CdHgZn2SeS3 (Pm)

This crystal was modelled from CdHgZn2S4 (Pm; itself made from ZnS by substitution) by replacing 25% of the S by Se in an ordered pattern.

The geometry is from PBEsol (420 eV cutoff) under symmetry constraints. Values from the machine-learned potential MACE-MPA-0+D3(BJ) follow a separate relaxation.

Computing times, on virtual CPUs of a shared Intel Xeon (Granite Rapids) server
Method | k-points | One run
PBEsol | 4×6×4 | 1.7 min on 1 CPU
MACE-MPA-0+D3(BJ) | n/a | under 1 s on 1 CPU
One run is the wall time to compute the 8-atom cell from scratch, at fixed geometry with those k-points, plus any analysis of its bands, orbitals and charges, which differs between methods.

Spin-orbit coupling is left out of the properties listed below, though the crystal holds Hg. The formation energy's elemental references include the S8 molecule.

The crystal is monoclinic, Pm (No. 6), with a = 6.893 Å, b = 3.985 Å, c = 7.014 Å, β = 109.1°. Its sites are Se 1a (0.384, 0, 0.148); S 1b (0.369, 1/2, 0.609), 1a (0.868, 0, 0.606), 1b (0.884, 1/2, 0.151); Zn 1b (0.000, 1/2, 0.501), 1a (0.503, 0, 0.512); Cd 1b (0.505, 1/2, 0.986); Hg 1a (0.987, 0, 0.985). Cd has 2 S at 2.49 to 2.50 and 2 Se at 2.57 Å; Hg has 3 S at 2.51 to 2.53 and 1 Se at 2.60 Å.

Property | Method and value
Band gap (eV) | PBEsol gives 0.43
Formation energy (eV/atom) | PBEsol gives −0.552, MACE-MPA-0+D3(BJ) gives −0.577
Volume per atom (Å³) | PBEsol gives 22.76, MACE-MPA-0+D3(BJ) gives 23.20
Bulk modulus (GPa) | PBEsol gives 63, MACE-MPA-0+D3(BJ) gives 61
Harmonic-mean electron mass (m_e) | PBEsol gives 0.073
Harmonic-mean hole mass (m_e) | PBEsol gives 0.18

In PBEsol the gap is direct; the valence edge is mainly Se p and S p; the conduction edge is mainly Zn s, S s and Hg s.

At 0 K, PBEsol finds no imaginary vibration at the zone centre. Its PBEsol energy of mixing from CdHgZn2S4 and CdHgZn2Se4 in the Pm structure is +18 meV/atom.